Relaxed structures: Ti2WRu6Al3

In Ti2WRu6Al3, one Ti atom in 6 was replaced by Ag or Hf. All runs used one cell of 36 atoms, in which the atoms and the lattice relaxed.

Ti2WRu6Al3 (P-3m1), relaxed in r2SCAN (VASP):
{"group": "P-3m1", "cell": {"a": 4.296, "c": 10.499}, "sites": [["Al", "1a", 0, 0, 0], ["Al", "2d", "1/3", "2/3", 0.6712], ["Ru", "2c", 0, 0, 0.2534], ["Ru", "2d", "1/3", "2/3", 0.42], ["Ru", "2d", "1/3", "2/3", 0.9163], ["Ti", "2d", "1/3", "2/3", 0.1636], ["W", "1b", 0, 0, 0.5]]}

Ti2WRu6Al3 (P-3m1), relaxed in PBEsol (GPAW):
{"group": "P-3m1", "cell": {"a": 4.278, "c": 10.453}, "sites": [["Al", "1a", 0, 0, 0], ["Al", "2d", "1/3", "2/3", 0.329], ["Ru", "2c", 0, 0, 0.2532], ["Ru", "2d", "1/3", "2/3", 0.0838], ["Ru", "2d", "1/3", "2/3", 0.5802], ["Ti", "2d", "1/3", "2/3", 0.8365], ["W", "1b", 0, 0, 0.5]]}

Ag substituting for Ti in Ti2WRu6Al3 (P-3m1), 1 in 6, relaxed in r2SCAN (VASP):
{"group": "P31m", "cell": {"a": 7.447, "c": 10.506}, "sites": [["Ag", "1a", 0, 0, 0.1672], ["Al", "1a", 0, 0, 0.6716], ["Al", "2b", "1/3", "2/3", 0.6711], ["Al", "3c", 0, 0.3368, 0.998], ["Al", "3c", 0, 0.6653, 0.3302], ["Ru", "1a", 0, 0, 0.4211], ["Ru", "1a", 0, 0, 0.9171], ["Ru", "2b", "1/3", "2/3", 0.4199], ["Ru", "2b", "1/3", "2/3", 0.9156], ["Ru", "3c", 0, 0.3338, 0.7457], ["Ru", "3c", 0, 0.335, 0.2536], ["Ru", "3c", 0, 0.6664, 0.5801], ["Ru", "3c", 0, 0.6671, 0.084], ["Ti", "2b", "1/3", "2/3", 0.1629], ["Ti", "3c", 0, 0.6659, 0.8362], ["W", "3c", 0, 0.3344, 0.5003]]}

Ag substituting for Ti in Ti2WRu6Al3 (P-3m1), 1 in 6, relaxed in PBEsol (GPAW):
{"group": "P31m", "cell": {"a": 7.418, "c": 10.459}, "sites": [["Ag", "1a", 0, 0, 0.1673], ["Al", "1a", 0, 0, 0.6716], ["Al", "2b", "1/3", "2/3", 0.6709], ["Al", "3c", 0, 0.3361, 0.9982], ["Al", "3c", 0, 0.6657, 0.3302], ["Ru", "1a", 0, 0, 0.421], ["Ru", "1a", 0, 0, 0.9171], ["Ru", "2b", "1/3", "2/3", 0.4197], ["Ru", "2b", "1/3", "2/3", 0.9156], ["Ru", "3c", 0, 0.3339, 0.7457], ["Ru", "3c", 0, 0.335, 0.2534], ["Ru", "3c", 0, 0.6665, 0.5803], ["Ru", "3c", 0, 0.667, 0.0839], ["Ti", "2b", "1/3", "2/3", 0.1627], ["Ti", "3c", 0, 0.6658, 0.8364], ["W", "3c", 0, 0.3346, 0.5003]]}

Hf substituting for Ti in Ti2WRu6Al3 (P-3m1), 1 in 6, relaxed in r2SCAN (VASP):
{"group": "P31m", "cell": {"a": 7.463, "c": 10.535}, "sites": [["Al", "1a", 0, 0, 0.6709], ["Al", "2b", "1/3", "2/3", 0.6712], ["Al", "3c", 0, 0.3333, 0.9985], ["Al", "3c", 0, 0.6663, 0.3301], ["Hf", "1a", 0, 0, 0.1644], ["Ru", "1a", 0, 0, 0.4236], ["Ru", "1a", 0, 0, 0.9118], ["Ru", "2b", "1/3", "2/3", 0.4209], ["Ru", "2b", "1/3", "2/3", 0.9155], ["Ru", "3c", 0, 0.3334, 0.7461], ["Ru", "3c", 0, 0.3376, 0.255], ["Ru", "3c", 0, 0.6615, 0.0824], ["Ru", "3c", 0, 0.6668, 0.5803], ["Ti", "2b", "1/3", "2/3", 0.1637], ["Ti", "3c", 0, 0.6658, 0.8355], ["W", "3c", 0, 0.3341, 0.501]]}

Hf substituting for Ti in Ti2WRu6Al3 (P-3m1), 1 in 6, relaxed in PBEsol (GPAW):
{"group": "P31m", "cell": {"a": 7.434, "c": 10.49}, "sites": [["Al", "1a", 0, 0, 0.6706], ["Al", "2b", "1/3", "2/3", 0.6709], ["Al", "3c", 0, 0.3329, 0.9985], ["Al", "3c", 0, 0.6667, 0.3303], ["Hf", "1a", 0, 0, 0.1644], ["Ru", "1a", 0, 0, 0.4239], ["Ru", "1a", 0, 0, 0.9114], ["Ru", "2b", "1/3", "2/3", 0.4207], ["Ru", "2b", "1/3", "2/3", 0.9155], ["Ru", "3c", 0, 0.3334, 0.7462], ["Ru", "3c", 0, 0.3381, 0.255], ["Ru", "3c", 0, 0.6609, 0.0824], ["Ru", "3c", 0, 0.6668, 0.5805], ["Ti", "2b", "1/3", "2/3", 0.1635], ["Ti", "3c", 0, 0.6657, 0.8356], ["W", "3c", 0, 0.3343, 0.5011]]}
